Relaxed structures: TaNbN2

In TaNbN2, every Nb atom was replaced by Ti, Cr or Mo. Each began in the structure of TaNbN2, and the atoms and the lattice relaxed within its symmetry.

TaNbN2 (Imm2), relaxed in vdW-DF-cx (VASP):
{"group": "Imm2", "cell": {"a": 2.935, "b": 5.751, "c": 5.084}, "sites": [["N", "4d", 0, 0.249, 0.3333], ["Nb", "2a", 0, 0, 0.9992], ["Ta", "2b", 0, 0.5, 0.0008]]}

TaNbN2 (Imm2), relaxed in SCAN (VASP):
{"group": "Imm2", "cell": {"a": 2.946, "b": 5.775, "c": 5.104}, "sites": [["N", "4d", 0, 0.2476, 0.3335], ["Nb", "2a", 0, 0, 0.9986], ["Ta", "2b", 0, 0.5, 0.0009]]}

TaNbN2 (Imm2), relaxed in optB88-vdW (SIESTA):
{"group": "Imm2", "cell": {"a": 2.96, "b": 5.796, "c": 5.128}, "sites": [["N", "4d", 0, 0.2486, 0.3334], ["Nb", "2a", 0, 0, 0.9991], ["Ta", "2b", 0, 0.5, 0.0009]]}

TaTiN2 (Imm2), relaxed in r2SCAN (VASP):
{"group": "Imm2", "cell": {"a": 2.921, "b": 5.582, "c": 5.054}, "sites": [["N", "4d", 0, 0.2482, 0.3333], ["Ta", "2b", 0, 0.5, 0.003], ["Ti", "2a", 0, 0, 0.9971]]}

TaTiN2 (Imm2), relaxed in PBEsol (Quantum ESPRESSO):
{"group": "Imm2", "cell": {"a": 2.9, "b": 5.542, "c": 5.013}, "sites": [["N", "4d", 0, 0.2487, 0.3332], ["Ta", "2b", 0, 0.5, 0.0019], ["Ti", "2a", 0, 0, 0.9983]]}

TaTiN2 (Imm2), relaxed in vdW-DF-cx (VASP):
{"group": "Imm2", "cell": {"a": 2.908, "b": 5.568, "c": 5.027}, "sites": [["N", "4d", 0, 0.2489, 0.3333], ["Ta", "2b", 0, 0.5, 0.0019], ["Ti", "2a", 0, 0, 0.9982]]}

TaTiN2 (Imm2), relaxed in SCAN (VASP):
{"group": "Imm2", "cell": {"a": 2.91, "b": 5.57, "c": 5.034}, "sites": [["N", "4d", 0, 0.2482, 0.3335], ["Ta", "2b", 0, 0.5, 0.0027], ["Ti", "2a", 0, 0, 0.9969]]}

TaTiN2 (Imm2), relaxed in optB88-vdW (SIESTA):
{"group": "Imm2", "cell": {"a": 2.932, "b": 5.608, "c": 5.073}, "sites": [["N", "4d", 0, 0.2484, 0.3332], ["Ta", "2b", 0, 0.5, 0.0021], ["Ti", "2a", 0, 0, 0.9981]]}

TaCrN2 (Imm2), relaxed in vdW-DF-cx (VASP):
{"group": "Imm2", "cell": {"a": 2.863, "b": 5.46, "c": 4.835}, "sites": [["Cr", "2a", 0, 0, 0.0008], ["N", "4d", 0, 0.2503, 0.3332], ["Ta", "2b", 0, 0.5, 0.9994]]}

TaCrN2 (Imm2), relaxed in SCAN (VASP):
{"group": "Imm2", "cell": {"a": 2.869, "b": 5.447, "c": 4.834}, "sites": [["Cr", "2a", 0, 0, 0.0002], ["N", "4d", 0, 0.2498, 0.3335], ["Ta", "2b", 0, 0.5, 0.9995]]}

TaCrN2 (Imm2), relaxed in optB88-vdW (SIESTA):
{"group": "Imm2", "cell": {"a": 2.889, "b": 5.502, "c": 4.877}, "sites": [["Cr", "2a", 0, 0, 0.001], ["N", "4d", 0, 0.2494, 0.3329], ["Ta", "2b", 0, 0.5, 0.9998]]}

TaMoN2 (Imm2), relaxed in vdW-DF-cx (VASP):
{"group": "Imm2", "cell": {"a": 2.91, "b": 5.702, "c": 4.998}, "sites": [["Mo", "2a", 0, 0, 0.0013], ["N", "4d", 0, 0.247, 0.3328], ["Ta", "2b", 0, 0.5, 0.9997]]}

TaMoN2 (Imm2), relaxed in SCAN (VASP):
{"group": "Imm2", "cell": {"a": 2.911, "b": 5.697, "c": 5.002}, "sites": [["Mo", "2a", 0, 0, 0.0013], ["N", "4d", 0, 0.2465, 0.3329], ["Ta", "2b", 0, 0.5, 0.9996]]}

TaMoN2 (Imm2), relaxed in optB88-vdW (SIESTA):
{"group": "Imm2", "cell": {"a": 2.937, "b": 5.745, "c": 5.043}, "sites": [["Mo", "2a", 0, 0, 0.0012], ["N", "4d", 0, 0.2462, 0.3329], ["Ta", "2b", 0, 0.5, 0.9998]]}

TaCrN2 (Imm2), held on the lattice of TaNbN2, spin-polarized, relaxed in r2SCAN (VASP):
{"group": "Imm2", "cell": {"a": 2.946, "b": 5.766, "c": 5.103}, "sites": [["Cr", "2a", 0, 0, 0.0032], ["N", "4d", 0, 0.2458, 0.3315], ["Ta", "2b", 0, 0.5, 0.0004]]}

TaCrN2 (Imm2), held on the lattice of TaNbN2, spin-polarized, relaxed in PBEsol (Quantum ESPRESSO):
{"group": "Imm2", "cell": {"a": 2.929, "b": 5.729, "c": 5.074}, "sites": [["Cr", "2a", 0, 0, 0.0058], ["N", "4d", 0, 0.2443, 0.329], ["Ta", "2b", 0, 0.5, 0.0028]]}

TaCrN2 (Imm2), held on the lattice of TaNbN2, spin-polarized, relaxed in vdW-DF-cx (VASP):
{"group": "Imm2", "cell": {"a": 2.935, "b": 5.751, "c": 5.084}, "sites": [["Cr", "2a", 0, 0, 0.0039], ["N", "4d", 0, 0.2455, 0.3299], ["Ta", "2b", 0, 0.5, 0.003]]}

TaCrN2 (Imm2), held on the lattice of TaNbN2, spin-polarized, relaxed in SCAN (VASP):
{"group": "Imm2", "cell": {"a": 2.946, "b": 5.775, "c": 5.104}, "sites": [["Cr", "2a", 0, 0, 0.9996], ["N", "4d", 0, 0.2466, 0.333], ["Ta", "2b", 0, 0.5, 0.001]]}

TaCrN2 (Imm2), held on the lattice of TaNbN2, spin-polarized, relaxed in optB88-vdW (SIESTA):
{"group": "Imm2", "cell": {"a": 2.96, "b": 5.796, "c": 5.128}, "sites": [["Cr", "2a", 0, 0, 0.0062], ["N", "4d", 0, 0.2436, 0.3289], ["Ta", "2b", 0, 0.5, 0.0026]]}
